Relaxed structures: Co

The outermost plane of Co on both faces of a (0001) film of Co was replaced by Fe, Ni or Ag. The film has 7 atoms in its cell. They relaxed, at the in-plane lattice that an earlier step gave it.

A (0001) film of Co, about 14 Å thick, spin-polarized, relaxed in PBE (VASP):
7
Lattice="2.4914 0 0 -1.2457 2.1576 0 0 0 25.094" pbc="T T F"
Co 1.246 0.719 6.56
Co 0 1.438 8.508
Co 1.246 0.719 10.547
Co 0 1.438 12.547
Co 1.246 0.719 14.547
Co 0 1.438 16.586
Co 1.246 0.719 18.534

A (0001) film of Co, about 14 Å thick, with Fe for the outermost Co, spin-polarized, relaxed in PBE (VASP):
7
Lattice="2.4914 0 0 -1.2457 2.1576 0 0 0 25.0013" pbc="T T F"
Fe 1.246 0.719 6.4
Co 0 1.438 8.496
Co 1.246 0.719 10.489
Co 0 1.438 12.501
Co 1.246 0.719 14.513
Co 0 1.438 16.505
Fe 1.246 0.719 18.601

A (0001) film of Co, about 14 Å thick, with Ni for the outermost Co, spin-polarized, relaxed in PBE (VASP):
7
Lattice="2.4914 0 0 -1.2457 2.1576 0 0 0 25.0013" pbc="T T F"
Ni 1.246 0.719 6.496
Co 0 1.438 8.49
Co 1.246 0.719 10.485
Co 0 1.438 12.501
Co 1.246 0.719 14.516
Co 0 1.438 16.511
Ni 1.246 0.719 18.506

A (0001) film of Co, about 14 Å thick, with Ag for the outermost Co, spin-polarized, relaxed in PBE (VASP):
7
Lattice="2.4914 0 0 -1.2457 2.1576 0 0 0 25.0013" pbc="T T F"
Ag 1.246 0.719 6.055
Co 0 1.438 8.525
Co 1.246 0.719 10.479
Co 0 1.438 12.501
Co 1.246 0.719 14.523
Co 0 1.438 16.476
Ag 1.246 0.719 18.946
